Relaxed structures: BaMgCu2P2

Biaxial strain was applied to BaMgCu2P2 in the (10-10) plane. Positive strain is tensile. Indices refer to the conventional cell of the ordered crystal (P-3m1). The atoms and the rest of the lattice relaxed, so that the only stress is the imposed one.

BaMgCu2P2 (P-3m1), relaxed in PBEsol (VASP):
{"group": "P-3m1", "cell": {"a": 4.045, "c": 7.688}, "sites": [["Ba", "1a", 0, 0, 0], ["Cu", "2d", "1/3", "2/3", 0.325], ["Mg", "1b", 0, 0, 0.5], ["P", "2d", "1/3", "2/3", 0.713]]}

BaMgCu2P2 (P-3m1), -3% biaxial strain in the (10-10) plane, relaxed in r2SCAN (VASP):
{"group": "C2/m", "cell": {"a": 7.216, "b": 3.945, "c": 7.593, "beta": 92.03}, "sites": [["Ba", "2a", 0, 0, 0], ["Cu", "4i", 0.1714, 0.5, 0.3318], ["Mg", "2c", 0, 0, 0.5], ["P", "4i", 0.1594, 0.5, 0.7111]]}

BaMgCu2P2 (P-3m1), -3% biaxial strain in the (10-10) plane, relaxed in PBEsol (VASP):
{"group": "C2/m", "cell": {"a": 7.182, "b": 3.924, "c": 7.459, "beta": 91.97}, "sites": [["Ba", "2a", 0, 0, 0], ["Cu", "4i", 0.1709, 0.5, 0.3328], ["Mg", "2c", 0, 0, 0.5], ["P", "4i", 0.1598, 0.5, 0.7132]]}

BaMgCu2P2 (P-3m1), -1.5% biaxial strain in the (10-10) plane, relaxed in r2SCAN (VASP):
{"group": "C2/m", "cell": {"a": 7.122, "b": 4.006, "c": 7.709, "beta": 90.95}, "sites": [["Ba", "2a", 0, 0, 0], ["Cu", "4i", 0.1688, 0.5, 0.3277], ["Mg", "2c", 0, 0, 0.5], ["P", "4i", 0.1632, 0.5, 0.7109]]}

BaMgCu2P2 (P-3m1), -1.5% biaxial strain in the (10-10) plane, relaxed in PBEsol (VASP):
{"group": "C2/m", "cell": {"a": 7.085, "b": 3.984, "c": 7.573, "beta": 90.91}, "sites": [["Ba", "2a", 0, 0, 0], ["Cu", "4i", 0.1686, 0.5, 0.3283], ["Mg", "2c", 0, 0, 0.5], ["P", "4i", 0.1634, 0.5, 0.713]]}

BaMgCu2P2 (P-3m1), +1.5% biaxial strain in the (10-10) plane, relaxed in r2SCAN (VASP):
{"group": "C2/m", "cell": {"a": 6.975, "b": 4.128, "c": 7.944, "beta": 90.88}, "sites": [["Ba", "2a", 0, 0, 0], ["Cu", "4i", 0.1649, 0.5, 0.6799], ["Mg", "2c", 0, 0, 0.5], ["P", "4i", 0.1698, 0.5, 0.2886]]}

BaMgCu2P2 (P-3m1), +1.5% biaxial strain in the (10-10) plane, relaxed in PBEsol (VASP):
{"group": "C2/m", "cell": {"a": 6.935, "b": 4.106, "c": 7.804, "beta": 90.83}, "sites": [["Ba", "2a", 0, 0, 0], ["Cu", "4i", 0.1651, 0.5, 0.6779], ["Mg", "2c", 0, 0, 0.5], ["P", "4i", 0.1697, 0.5, 0.2869]]}

BaMgCu2P2 (P-3m1), +3% biaxial strain in the (10-10) plane, relaxed in r2SCAN (VASP):
{"group": "C2/m", "cell": {"a": 6.913, "b": 4.189, "c": 8.062, "beta": 91.74}, "sites": [["Ba", "2a", 0, 0, 0], ["Cu", "4i", 0.1622, 0.5, 0.6815], ["Mg", "2c", 0, 0, 0.5], ["P", "4i", 0.1736, 0.5, 0.2884]]}

BaMgCu2P2 (P-3m1), +3% biaxial strain in the (10-10) plane, relaxed in PBEsol (VASP):
{"group": "C2/m", "cell": {"a": 6.869, "b": 4.166, "c": 7.92, "beta": 91.62}, "sites": [["Ba", "2a", 0, 0, 0], ["Cu", "4i", 0.1636, 0.5, 0.6806], ["Mg", "2c", 0, 0, 0.5], ["P", "4i", 0.1727, 0.5, 0.2868]]}

BaMgCu2P2 (P-3m1), +3% biaxial strain in the (10-10) plane, other dimensions held, relaxed in r2SCAN (VASP):
{"group": "C2/m", "cell": {"a": 7.044, "b": 4.189, "c": 8.061, "beta": 90.0}, "sites": [["Ba", "2a", 0, 0, 0], ["Cu", "4i", 0.165, 0.5, 0.3196], ["Mg", "2c", 0, 0, 0.5], ["P", "4i", 0.1697, 0.5, 0.7113]]}

BaMgCu2P2 (P-3m1), +3% biaxial strain in the (10-10) plane, other dimensions held, relaxed in PBEsol (VASP):
{"group": "C2/m", "cell": {"a": 7.006, "b": 4.166, "c": 7.919, "beta": 90.0}, "sites": [["Ba", "2a", 0, 0, 0], ["Cu", "4i", 0.165, 0.5, 0.3208], ["Mg", "2c", 0, 0, 0.5], ["P", "4i", 0.1698, 0.5, 0.7127]]}
